Relaxed structures: TaIr3

The crystal structure of TaIr3 was changed from Pm-3m to R-3m or I4/mmm. The composition was held, and the atoms and the lattice relaxed within each structure's symmetry.

TaIr3 (Pm-3m), relaxed in optB88-vdW (VASP):
{"group": "Pm-3m", "cell": {"a": 3.932}, "sites": [["Ir", "3c", 0, 0.5, 0.5], ["Ta", "1a", 0, 0, 0]]}

TaIr3 (Pm-3m), relaxed in OFR2 (VASP):
{"group": "Pm-3m", "cell": {"a": 3.89}, "sites": [["Ir", "3c", 0, 0.5, 0.5], ["Ta", "1a", 0, 0, 0]]}

TaIr3 (Pm-3m), relaxed in r2SCAN+D3(BJ) (our DFT code):
{"group": "Pm-3m", "cell": {"a": 3.884}, "sites": [["Ir", "3c", 0, 0.5, 0.5], ["Ta", "1a", 0, 0, 0]]}

TaIr3 (Pm-3m), relaxed in HSE06 (our DFT code):
{"group": "Pm-3m", "cell": {"a": 3.884}, "sites": [["Ir", "3c", 0, 0.5, 0.5], ["Ta", "1a", 0, 0, 0]]}

TaIr3 (R-3m), relaxed in PBEsol (our DFT code):
{"group": "R-3m", "cell": {"a": 5.511, "c": 20.045}, "sites": [["Ir", "9e", 0, 0.5, 0], ["Ir", "18h", 0.0062, 0.5031, 0.2226], ["Ta", "3a", 0, 0, 0], ["Ta", "6c", 0, 0, 0.2193]]}

TaIr3 (R-3m), relaxed in OFR2 (VASP):
{"group": "R-3m", "cell": {"a": 5.521, "c": 20.083}, "sites": [["Ir", "9e", 0, 0.5, 0], ["Ir", "18h", 0.006, 0.503, 0.2226], ["Ta", "3a", 0, 0, 0], ["Ta", "6c", 0, 0, 0.2192]]}

TaIr3 (R-3m), relaxed in r2SCAN+D3(BJ) (our DFT code):
{"group": "R-3m", "cell": {"a": 5.512, "c": 20.053}, "sites": [["Ir", "9e", 0, 0.5, 0], ["Ir", "18h", 0.006, 0.503, 0.2226], ["Ta", "3a", 0, 0, 0], ["Ta", "6c", 0, 0, 0.2192]]}

TaIr3 (I4/mmm), relaxed in optB88-vdW (VASP):
{"group": "I4/mmm", "cell": {"a": 3.937, "c": 15.75}, "sites": [["Ir", "4c", 0, 0.5, 0], ["Ir", "4d", 0, 0.5, 0.25], ["Ir", "4e", 0, 0, 0.3767], ["Ta", "4e", 0, 0, 0.1264]]}

TaIr3 (I4/mmm), relaxed in OFR2 (VASP):
{"group": "I4/mmm", "cell": {"a": 3.894, "c": 15.583}, "sites": [["Ir", "4c", 0, 0.5, 0], ["Ir", "4d", 0, 0.5, 0.25], ["Ir", "4e", 0, 0, 0.3765], ["Ta", "4e", 0, 0, 0.1262]]}

TaIr3 (I4/mmm), relaxed in r2SCAN+D3(BJ) (our DFT code):
{"group": "I4/mmm", "cell": {"a": 3.889, "c": 15.557}, "sites": [["Ir", "4c", 0, 0.5, 0], ["Ir", "4d", 0, 0.5, 0.25], ["Ir", "4e", 0, 0, 0.3765], ["Ta", "4e", 0, 0, 0.1261]]}

TaIr3 (I4/mmm), relaxed in HSE06 (our DFT code):
{"group": "I4/mmm", "cell": {"a": 3.889, "c": 15.559}, "sites": [["Ir", "4c", 0, 0.5, 0], ["Ir", "4d", 0, 0.5, 0.25], ["Ir", "4e", 0, 0, 0.3766], ["Ta", "4e", 0, 0, 0.1265]]}
